Computed properties of KLaTa2O6 (Fm-3m)

The starting structure is that of KLaNb2O6 (Fm-3m), with Nb replaced by Ta.

VASP relaxed the cell in r2SCAN, with PBE PAW potentials (O, K_sv, La, Ta_pv), a 520 eV cutoff, Gaussian smearing of 0.1 eV. A copy was also relaxed with PBEsol (Quantum ESPRESSO) and the machine-learned potential MACE-MPA-0.

Computing times, on virtual CPUs of a shared Intel Xeon server
Method | k-points | One run
r2SCAN (VASP) | 7×7×7 | not given
PBEsol (Quantum ESPRESSO) | 7×7×7 | 1.7 min on 4 CPUs
LAK (VASP) | 7×7×7 | not given
MACE-MPA-0 | n/a | under 1 s on 1 CPU
One run is the wall time to compute the 10-atom cell from scratch, at fixed geometry with those k-points, plus any analysis of its bands, orbitals and charges, which differs between methods.

The density of states is a broadened average over interpolated bands, and can be 20% or more from the value at the Fermi level itself.

Property | Method and value
Formation energy (eV/atom) | r2SCAN gives −3.052, PBEsol gives −2.861, MACE-MPA-0 gives −2.909
Bulk modulus (GPa) | PBEsol gives 210, MACE-MPA-0 gives 195
Density of states within 0.4 eV of E_F (states/eV per atom) | r2SCAN gives 0.26, PBEsol gives 0.26
Shear modulus (GPa) | PBEsol gives 83, MACE-MPA-0 gives 66

At 0 K, PBEsol in the program VASP finds it unstable, with imaginary vibration at the zone centre (down to 45i cm⁻¹).

The crystal is cubic (Fm-3m). Its primitive cell in POSCAR format:
KLaTa2O6
1.0
0 4.025 4.025
4.025 0 4.025
4.025 4.025 0
O K La Ta
6 1 1 2
Direct
0.5 0.5 0
0 0 0.5
0 0.5 0.5
0.5 0 0
0.5 0 0.5
0 0.5 0
0 0 0
0.5 0.5 0.5
0.25 0.25 0.25
0.75 0.75 0.75